Relaxed structures: MgSnO2

The Mg and Sn atoms of MgSnO2 were arranged in different patterns on the sites that they share. All patterns used one cell of 16 atoms with 8 of these sites, and the atoms and the lattice relaxed.

MgSnO2 (P4/nmm), unstable to distortion according to a learned potential, relaxed in PBE:
{"group": "P4/nmm", "origin": 2, "cell": {"a": 3.921, "c": 8.184}, "sites": [["Mg", "2c", 0.25, 0.25, 0.3533], ["O", "4f", 0.25, 0.75, 0.3004], ["Sn", "2c", 0.25, 0.25, 0.8378]]}

MgSnO2 (Pmm2), unstable to distortion according to a learned potential, relaxed in PBE:
{"group": "Pmm2", "cell": {"a": 5.549, "b": 5.555, "c": 10.103}, "sites": [["Mg", "1b", 0, 0.5, 0.1915], ["Mg", "1b", 0, 0.5, 0.7086], ["Mg", "1c", 0.5, 0, 0.7124], ["Mg", "1d", 0.5, 0.5, 0.2649], ["O", "4i", 0.2491, 0.2488, 0.2345], ["O", "4i", 0.2504, 0.2516, 0.7505], ["Sn", "1a", 0, 0, 0.3399], ["Sn", "1a", 0, 0, 0.8594], ["Sn", "1c", 0.5, 0, 0.1243], ["Sn", "1d", 0.5, 0.5, 0.859]]}
